Relaxed structures: HfTiN2Cl2

Sheets with different numbers of (001) layers were taken from layered HfTiN2Cl2, stacked as in the bulk. Indices refer to the conventional cell of the ordered crystal (Pmm2). Each sheet stands free in vacuum, and its atoms and in-plane lattice relaxed.

A sheet of HfTiN2Cl2 (Pmm2), 1 layer, relaxed in PBE+D3(BJ) (VASP):
6
Lattice="3.3673 0 0 0 4.0273 0 0 0 18.4005" pbc="T T F"
Cl 0 0 6.493
Ti 1.684 0 8.309
N 1.684 2.014 8.709
N 0 0 9.426
Hf 0 2.014 9.967
Cl 1.684 2.014 11.912

A sheet of HfTiN2Cl2 (Pmm2), 2 layers, relaxed in PBE+D3(BJ) (VASP):
12
Lattice="3.3675 0 0 0 4.0292 0 0 0 26.2644" pbc="T T F"
Cl 0 0 6.455
Ti 1.684 0 8.271
N 1.684 2.015 8.668
N 0 0 9.388
Hf 0 2.015 9.926
Cl 1.684 2.015 11.864
Cl 0 0 14.405
Ti 1.684 0 16.214
N 1.684 2.015 16.61
N 0 0 17.331
Hf 0 2.015 17.868
Cl 1.684 2.015 19.813
